Monoclinic V6Mo2Mn from first principles

The starting structure is a calculated one from the Alexandria database (agm005691032).

Our DFT code relaxed the cell in r2SCAN, with our DFT code's soft PAW datasets, plane waves to 500 eV, Gaussian smearing of 0.1 eV. That geometry also served for the hybrid HSE06 (our DFT code). A copy was also relaxed with PBEsol (our DFT code) and the machine-learned potential MACE-MPA-0.

Computing times, on virtual CPUs of a shared Intel Xeon server
Method | k-points | One run
r2SCAN (our DFT code) | 8×8×5 | 96 s on 2 CPUs
r2SCAN (VASP) | 8×8×5 | not given
PBEsol (our DFT code) | 8×8×5 | 2 min on 1 CPU
MS1 (VASP) | 8×8×5 | not given
r2SCAN (our DFT code, second run) | 8×8×5 | 82 s on 1 CPU
HSE06 (our DFT code) | 8×8×5 | 89 s on 6 CPUs
MACE-MPA-0 | n/a | under 1 s on 1 CPU
One run is the wall time to compute the 9-atom cell from scratch, at fixed geometry with those k-points, plus any analysis of its bands, orbitals and charges, which differs between methods.

The properties listed below are for a state with no moment on Mn. The formation energy's elemental references include antiferromagnetic fcc Mn. HSE06 tends to make a metal's bands too wide and its moments too large, so a GGA is often nearer to measurement. The density of states is a broadened average over interpolated bands, and can be 20% or more from the value at the Fermi level itself.

The crystal is monoclinic (C2/m). Its primitive cell in POSCAR format:
V6Mo2Mn
1.0
4.3929 -2.1587 0.0006
4.3929 2.1587 0.0006
-4.3464 0 6.3422
V Mn Mo
6 1 2
Direct
0.0041 0.0041 0.6743
0.9959 0.9959 0.3257
0.3281 0.3281 0.1073
0.6719 0.6719 0.8927
0.3372 0.3372 0.449
0.6628 0.6628 0.551
0 0 0
0.3334 0.3334 0.7773
0.6666 0.6666 0.2227

Property | r2SCAN | HSE06 | PBEsol | MACE-MPA-0
Formation energy (eV/atom) | −0.062 | n/a | −0.108 | −0.096
Volume per atom (Å³) | 13.37 | n/a | 13.08 | 13.62
Bulk modulus (GPa) | n/a | n/a | 228 | 217
Density of states at E_F (states/eV per atom) | 0.99 | 0.82 | 0.96 | n/a
Shear modulus (GPa) | n/a | n/a | 63 | 66
Debye temperature from elasticity (K) | n/a | n/a | 405 | 416
Highest phonon at Γ (cm⁻¹) | n/a | n/a | 306 | 278

It has no band gap in r2SCAN, and the states at the Fermi level are mainly V d. It has none in HSE06 either.

At 0 K, PBEsol finds no imaginary vibration at the zone centre.